Relaxed structures: Hf2Ge

In Hf2Ge, one Ge atom in 8 was replaced by Be, V or W. All runs used one cell of 24 atoms, in which the atoms and the lattice relaxed.

Be substituting for Ge in Hf2Ge (I4/mcm), 1 in 8, relaxed in r2SCAN:
{"group": "I422", "cell": {"a": 9.331, "c": 10.49}, "sites": [["Be", "2a", 0, 0, 0], ["Ge", "2b", 0, 0, 0.5], ["Ge", "4c", 0, 0.5, 0], ["Ge", "4d", 0, 0.5, 0.25], ["Ge", "4e", 0, 0, 0.2394], ["Hf", "16k", 0.0942, 0.2487, 0.3754], ["Hf", "16k", 0.0949, 0.248, 0.8784]]}

Be substituting for Ge in Hf2Ge (I4/mcm), 1 in 8, relaxed in PBEsol:
{"group": "I422", "cell": {"a": 9.255, "c": 10.425}, "sites": [["Be", "2a", 0, 0, 0], ["Ge", "2b", 0, 0, 0.5], ["Ge", "4c", 0, 0.5, 0], ["Ge", "4d", 0, 0.5, 0.25], ["Ge", "4e", 0, 0, 0.2395], ["Hf", "16k", 0.0941, 0.2486, 0.3753], ["Hf", "16k", 0.0947, 0.2479, 0.8785]]}

Be substituting for Ge in Hf2Ge (I4/mcm), 1 in 8, relaxed in HSEsol:
{"group": "I422", "cell": {"a": 9.29, "c": 10.406}, "sites": [["Be", "2a", 0, 0, 0], ["Ge", "2b", 0, 0, 0.5], ["Ge", "4c", 0, 0.5, 0], ["Ge", "4d", 0, 0.5, 0.25], ["Ge", "4e", 0, 0, 0.2395], ["Hf", "16k", 0.0945, 0.2488, 0.3757], ["Hf", "16k", 0.0953, 0.2482, 0.8785]]}

Be substituting for Ge in Hf2Ge (I4/mcm), 1 in 8, relaxed in HSE06:
{"group": "I422", "cell": {"a": 9.375, "c": 10.484}, "sites": [["Be", "2a", 0, 0, 0], ["Ge", "2b", 0, 0, 0.5], ["Ge", "4c", 0, 0.5, 0], ["Ge", "4d", 0, 0.5, 0.25], ["Ge", "4e", 0, 0, 0.2393], ["Hf", "16k", 0.0945, 0.2488, 0.3757], ["Hf", "16k", 0.0954, 0.2481, 0.8786]]}

V substituting for Ge in Hf2Ge (I4/mcm), 1 in 8, relaxed in r2SCAN:
{"group": "I422", "cell": {"a": 9.309, "c": 10.675}, "sites": [["Ge", "2b", 0, 0, 0.5], ["Ge", "4c", 0, 0.5, 0], ["Ge", "4d", 0, 0.5, 0.25], ["Ge", "4e", 0, 0, 0.2451], ["Hf", "16k", 0.0929, 0.2494, 0.3765], ["Hf", "16k", 0.093, 0.2489, 0.8741], ["V", "2a", 0, 0, 0]]}

V substituting for Ge in Hf2Ge (I4/mcm), 1 in 8, relaxed in PBEsol:
{"group": "I422", "cell": {"a": 9.228, "c": 10.614}, "sites": [["Ge", "2b", 0, 0, 0.5], ["Ge", "4c", 0, 0.5, 0], ["Ge", "4d", 0, 0.5, 0.25], ["Ge", "4e", 0, 0, 0.245], ["Hf", "16k", 0.0927, 0.2488, 0.8744], ["Hf", "16k", 0.0929, 0.2494, 0.3764], ["V", "2a", 0, 0, 0]]}

V substituting for Ge in Hf2Ge (I4/mcm), 1 in 8, relaxed in HSEsol:
{"group": "I422", "cell": {"a": 9.26, "c": 10.593}, "sites": [["Ge", "2b", 0, 0, 0.5], ["Ge", "4c", 0, 0.5, 0], ["Ge", "4d", 0, 0.5, 0.25], ["Ge", "4e", 0, 0, 0.2461], ["Hf", "16k", 0.0926, 0.2483, 0.8738], ["Hf", "16k", 0.0932, 0.2496, 0.3764], ["V", "2a", 0, 0, 0]]}

V substituting for Ge in Hf2Ge (I4/mcm), 1 in 8, relaxed in HSE06:
{"group": "I422", "cell": {"a": 9.345, "c": 10.675}, "sites": [["Ge", "2b", 0, 0, 0.5], ["Ge", "4c", 0, 0.5, 0], ["Ge", "4d", 0, 0.5, 0.25], ["Ge", "4e", 0, 0, 0.2461], ["Hf", "16k", 0.0928, 0.2482, 0.8738], ["Hf", "16k", 0.0931, 0.2495, 0.3765], ["V", "2a", 0, 0, 0]]}

W substituting for Ge in Hf2Ge (I4/mcm), 1 in 8, relaxed in r2SCAN:
{"group": "I422", "cell": {"a": 9.312, "c": 10.73}, "sites": [["Ge", "2b", 0, 0, 0.5], ["Ge", "4c", 0, 0.5, 0], ["Ge", "4d", 0, 0.5, 0.25], ["Ge", "4e", 0, 0, 0.2496], ["Hf", "16k", 0.0913, 0.249, 0.8719], ["Hf", "16k", 0.0933, 0.2501, 0.3762], ["W", "2a", 0, 0, 0]]}

W substituting for Ge in Hf2Ge (I4/mcm), 1 in 8, relaxed in PBEsol:
{"group": "I422", "cell": {"a": 9.234, "c": 10.671}, "sites": [["Ge", "2b", 0, 0, 0.5], ["Ge", "4c", 0, 0.5, 0], ["Ge", "4d", 0, 0.5, 0.25], ["Ge", "4e", 0, 0, 0.2495], ["Hf", "16k", 0.0914, 0.2491, 0.8723], ["Hf", "16k", 0.0932, 0.25, 0.3764], ["W", "2a", 0, 0, 0]]}

W substituting for Ge in Hf2Ge (I4/mcm), 1 in 8, relaxed in HSEsol:
{"group": "I422", "cell": {"a": 9.27, "c": 10.631}, "sites": [["Ge", "2b", 0, 0, 0.5], ["Ge", "4c", 0, 0.5, 0], ["Ge", "4d", 0, 0.5, 0.25], ["Ge", "4e", 0, 0, 0.2505], ["Hf", "16k", 0.0911, 0.2487, 0.8711], ["Hf", "16k", 0.0938, 0.2505, 0.3756], ["W", "2a", 0, 0, 0]]}

W substituting for Ge in Hf2Ge (I4/mcm), 1 in 8, relaxed in HSE06:
{"group": "I422", "cell": {"a": 9.353, "c": 10.716}, "sites": [["Ge", "2b", 0, 0, 0.5], ["Ge", "4c", 0, 0.5, 0], ["Ge", "4d", 0, 0.5, 0.25], ["Ge", "4e", 0, 0, 0.2503], ["Hf", "16k", 0.0912, 0.2485, 0.8712], ["Hf", "16k", 0.0936, 0.2504, 0.3757], ["W", "2a", 0, 0, 0]]}
